Computed properties of Pd3Cu (P63/mmc)

Pd3Cu was modelled from Pt3Cu (P63/mmc) by replacing Pt by Pd.

Method
We optimised the atoms and lattice with plane-wave r2SCAN in our DFT code, keeping the symmetry. For comparison we relaxed it with the hybrid HSE06 (our DFT code).

Computing times, on virtual CPUs of a shared AMD EPYC server
Method | k-points | One run
r2SCAN (our DFT code) | 7×7×8 | 30 s on 1 CPU
r2SCAN+rVV10 (VASP) | 7×7×8 | not given
HSE06 (our DFT code) | 6×6×7 | 39 s on 6 CPUs
HSEsol+SOC (our DFT code) | 6×6×7 | 2.7 min on 16 CPUs
One run is the wall time to compute the 8-atom cell from scratch, at fixed geometry with those k-points, plus any analysis of its bands, orbitals and charges, which differs between methods.

The resistivity is only the part that phonons cause in a perfect, ordered crystal, by the Boltzmann equation with harmonic phonons and no thermal expansion. In tests, half of 74 compounds measured 1.1 to 2 times r2SCAN's value, or 1.2 to 2.1 times PBEsol's, in part from their defects. A quarter measured more, carbides often several times as much, and a few about a third less than was computed. The mean over directions is the inverse of the mean conductivity, and is near a polycrystal's value. HSE06 tends to make a metal's bands too wide and its moments too large, so a GGA is often nearer to measurement.

Structure
The crystal is hexagonal (P63/mmc). Its primitive cell in JSON:
{"lattice_angstrom": [[5.3989, 0.0, 0.0], [-2.6995, 4.6756, 0.0], [0.0, 0.0, 4.4864]], "species": ["Cu", "Cu", "Pd", "Pd", "Pd", "Pd", "Pd", "Pd"], "fractional": [[0.3333, 0.6667, 0.25], [0.6667, 0.3333, 0.75], [0.8317, 0.6634, 0.25], [0.1683, 0.3366, 0.75], [0.1683, 0.8317, 0.75], [0.8317, 0.1683, 0.25], [0.3366, 0.1683, 0.25], [0.6634, 0.8317, 0.75]]}

Properties
Formation energy (eV/atom): r2SCAN gives −0.051, HSE06 gives −0.109
Volume per atom (Å³): r2SCAN gives 14.16, HSE06 gives 14.28
Resistivity from phonons at 300 K (mean over directions), in μΩ cm: r2SCAN gives 11.81

It has no band gap in r2SCAN, and the states at the Fermi level are mainly Pd d. It has none in HSE06 or HSEsol+SOC either.

Stability
At 0 K, r2SCAN finds no imaginary vibration in a supercell of 96 atoms.